Relaxed structures: PdNiSi2

Films of PdNiSi2 with (001) faces were cut to different thicknesses. Each has the bulk's composition, and bare surfaces. Indices refer to the conventional cell of the ordered crystal (P21/m). The in-plane lattice was held at the bulk's, and all atoms relaxed.

The (001) surface of PdNiSi2 (P21/m), 11.9 Å film, relaxed in PBE:
16
Lattice="3.4114 0 0 0 5.42 0 0 0 23.9527" pbc="T T F"
Si 0.853 1.246 6.652
Ni 2.559 2.61 7.335
Pd 2.559 5.374 7.8
Si 0.853 3.572 8.521
Si 2.559 1.772 9.495
Pd 0.853 5.386 10.177
Ni 0.853 2.686 10.854
Si 2.559 4.243 11.515
Si 0.853 1.031 12.438
Ni 2.559 2.588 13.099
Pd 2.559 5.308 13.776
Si 0.853 3.502 14.458
Si 2.559 1.702 15.432
Pd 0.853 5.32 16.153
Ni 0.853 2.664 16.618
Si 2.559 4.028 17.301
